Relaxed structures: Sr2ZrNbO6

The crystal structure of Sr2ZrNbO6 was changed from P4/mmm to I4/m or P4mm. The composition was held, and the atoms and the lattice relaxed within each structure's symmetry.

Sr2ZrNbO6 (I4/m), relaxed in PBE (VASP):
{"group": "I4/m", "cell": {"a": 5.768, "c": 8.287}, "sites": [["Nb", "2a", 0, 0, 0], ["O", "4e", 0, 0, 0.2457], ["O", "8h", 0.2006, 0.7102, 0], ["Sr", "4d", 0, 0.5, 0.25], ["Zr", "2b", 0, 0, 0.5]]}
